Relaxed structures: ZrTiMo2Si4

In ZrTiMo2Si4, every Zr atom was replaced by Nb, Hf or Ta. Each began in the structure of ZrTiMo2Si4, and the atoms and the lattice relaxed within its symmetry.

ZrTiMo2Si4 (Pm), relaxed in r2SCAN:
{"group": "Pm", "cell": {"a": 4.952, "b": 4.009, "c": 6.091, "beta": 92.68}, "sites": [["Mo", "1a", 0.6464, 0, 0.319], ["Mo", "1b", 0.3566, 0.5, 0.6802], ["Si", "1a", 0.1575, 0, 0.4816], ["Si", "1a", 0.3629, 0, 0.9302], ["Si", "1b", 0.6404, 0.5, 0.0479], ["Si", "1b", 0.8358, 0.5, 0.5394], ["Ti", "1a", 0.8574, 0, 0.8269], ["Zr", "1b", 0.143, 0.5, 0.1749]]}

ZrTiMo2Si4 (Pm), relaxed in PBEsol:
{"group": "Pm", "cell": {"a": 4.933, "b": 3.997, "c": 6.041, "beta": 92.49}, "sites": [["Mo", "1a", 0.6461, 0, 0.3198], ["Mo", "1b", 0.3564, 0.5, 0.6795], ["Si", "1a", 0.1587, 0, 0.48], ["Si", "1a", 0.3611, 0, 0.9305], ["Si", "1b", 0.6421, 0.5, 0.048], ["Si", "1b", 0.8351, 0.5, 0.5405], ["Ti", "1a", 0.8569, 0, 0.8267], ["Zr", "1b", 0.1437, 0.5, 0.1751]]}

NbTiMo2Si4 (Pm), relaxed in PBEsol:
{"group": "Pm", "cell": {"a": 4.841, "b": 3.99, "c": 5.95, "beta": 91.62}, "sites": [["Mo", "1a", 0.6451, 0, 0.3201], ["Mo", "1b", 0.3551, 0.5, 0.6797], ["Nb", "1b", 0.1409, 0.5, 0.1739], ["Si", "1a", 0.1574, 0, 0.4689], ["Si", "1a", 0.3607, 0, 0.9391], ["Si", "1b", 0.642, 0.5, 0.0546], ["Si", "1b", 0.8392, 0.5, 0.5373], ["Ti", "1a", 0.8596, 0, 0.8264]]}

HfTiMo2Si4 (Pm), relaxed in r2SCAN:
{"group": "Pm", "cell": {"a": 4.927, "b": 4.013, "c": 6.051, "beta": 92.45}, "sites": [["Hf", "1b", 0.1436, 0.5, 0.1745], ["Mo", "1a", 0.6461, 0, 0.3178], ["Mo", "1b", 0.3553, 0.5, 0.6801], ["Si", "1a", 0.157, 0, 0.48], ["Si", "1a", 0.3624, 0, 0.9319], ["Si", "1b", 0.6415, 0.5, 0.0494], ["Si", "1b", 0.8363, 0.5, 0.5382], ["Ti", "1a", 0.8578, 0, 0.8281]]}

HfTiMo2Si4 (Pm), relaxed in PBEsol:
{"group": "Pm", "cell": {"a": 4.911, "b": 4.005, "c": 6.004, "beta": 92.31}, "sites": [["Hf", "1b", 0.1445, 0.5, 0.1748], ["Mo", "1a", 0.646, 0, 0.3187], ["Mo", "1b", 0.3549, 0.5, 0.6794], ["Si", "1a", 0.1584, 0, 0.4789], ["Si", "1a", 0.3607, 0, 0.9316], ["Si", "1b", 0.6432, 0.5, 0.0492], ["Si", "1b", 0.8351, 0.5, 0.5395], ["Ti", "1a", 0.8571, 0, 0.8279]]}

TaTiMo2Si4 (Pm), relaxed in PBEsol:
{"group": "Pm", "cell": {"a": 4.833, "b": 3.997, "c": 5.938, "beta": 91.53}, "sites": [["Mo", "1a", 0.645, 0, 0.3191], ["Mo", "1b", 0.354, 0.5, 0.6798], ["Si", "1a", 0.1572, 0, 0.4699], ["Si", "1a", 0.3614, 0, 0.9382], ["Si", "1b", 0.6423, 0.5, 0.0539], ["Si", "1b", 0.8385, 0.5, 0.5377], ["Ta", "1b", 0.141, 0.5, 0.1736], ["Ti", "1a", 0.8605, 0, 0.8278]]}
